Relaxed structures: ZrIr2Ni

In ZrIr2Ni, one Ni atom in 8 was replaced by Fe, Co or Ag. All runs used one cell of 32 atoms, in which the atoms and the lattice relaxed.

Fe substituting for Ni in ZrIr2Ni (P4/mmm), 1 in 8, spin-polarized, relaxed in r2SCAN (doubtful):
{"group": "I4/mmm", "cell": {"a": 7.89, "c": 15.204}, "sites": [["Fe", "2b", 0, 0, 0.5], ["Ir", "16n", 0, 0.2496, 0.1256], ["Ir", "16n", 0, 0.2513, 0.3756], ["Ni", "2a", 0, 0, 0], ["Ni", "4c", 0, 0.5, 0], ["Ni", "4d", 0, 0.5, 0.25], ["Ni", "4e", 0, 0, 0.2511], ["Zr", "8f", 0.25, 0.25, 0.25], ["Zr", "8h", 0.2473, 0.2473, 0]]}

Fe substituting for Ni in ZrIr2Ni (P4/mmm), 1 in 8, spin-polarized, relaxed in PBEsol:
{"group": "I4/mmm", "cell": {"a": 7.807, "c": 15.211}, "sites": [["Fe", "2b", 0, 0, 0.5], ["Ir", "16n", 0, 0.2499, 0.1255], ["Ir", "16n", 0, 0.2506, 0.3759], ["Ni", "2a", 0, 0, 0], ["Ni", "4c", 0, 0.5, 0], ["Ni", "4d", 0, 0.5, 0.25], ["Ni", "4e", 0, 0, 0.2505], ["Zr", "8f", 0.25, 0.25, 0.25], ["Zr", "8h", 0.2485, 0.2485, 0]]}

Co substituting for Ni in ZrIr2Ni (P4/mmm), 1 in 8, relaxed in r2SCAN:
{"group": "I4/mmm", "cell": {"a": 7.853, "c": 15.251}, "sites": [["Co", "2b", 0, 0, 0.5], ["Ir", "16n", 0, 0.25, 0.3754], ["Ir", "16n", 0, 0.2501, 0.1251], ["Ni", "2a", 0, 0, 0], ["Ni", "4c", 0, 0.5, 0], ["Ni", "4d", 0, 0.5, 0.25], ["Ni", "4e", 0, 0, 0.2498], ["Zr", "8f", 0.25, 0.25, 0.25], ["Zr", "8h", 0.2492, 0.2492, 0.5]]}

Co substituting for Ni in ZrIr2Ni (P4/mmm), 1 in 8, relaxed in PBEsol:
{"group": "I4/mmm", "cell": {"a": 7.787, "c": 15.251}, "sites": [["Co", "2b", 0, 0, 0.5], ["Ir", "16n", 0, 0.2499, 0.3754], ["Ir", "16n", 0, 0.2502, 0.1251], ["Ni", "2a", 0, 0, 0], ["Ni", "4c", 0, 0.5, 0], ["Ni", "4d", 0, 0.5, 0.25], ["Ni", "4e", 0, 0, 0.2497], ["Zr", "8f", 0.25, 0.25, 0.25], ["Zr", "8h", 0.2491, 0.2491, 0.5]]}

Ag substituting for Ni in ZrIr2Ni (P4/mmm), 1 in 8, relaxed in r2SCAN:
{"group": "I4/mmm", "cell": {"a": 7.903, "c": 15.26}, "sites": [["Ag", "2b", 0, 0, 0.5], ["Ir", "16n", 0, 0.249, 0.1256], ["Ir", "16n", 0, 0.2545, 0.3731], ["Ni", "2a", 0, 0, 0], ["Ni", "4c", 0, 0.5, 0], ["Ni", "4d", 0, 0.5, 0.25], ["Ni", "4e", 0, 0, 0.2514], ["Zr", "8f", 0.25, 0.25, 0.25], ["Zr", "8h", 0.2454, 0.2454, 0]]}

Ag substituting for Ni in ZrIr2Ni (P4/mmm), 1 in 8, relaxed in PBEsol:
{"group": "I4/mmm", "cell": {"a": 7.835, "c": 15.259}, "sites": [["Ag", "2b", 0, 0, 0.5], ["Ir", "16n", 0, 0.2491, 0.1256], ["Ir", "16n", 0, 0.2543, 0.3733], ["Ni", "2a", 0, 0, 0], ["Ni", "4c", 0, 0.5, 0], ["Ni", "4d", 0, 0.5, 0.25], ["Ni", "4e", 0, 0, 0.2514], ["Zr", "8f", 0.25, 0.25, 0.25], ["Zr", "8h", 0.2453, 0.2453, 0]]}
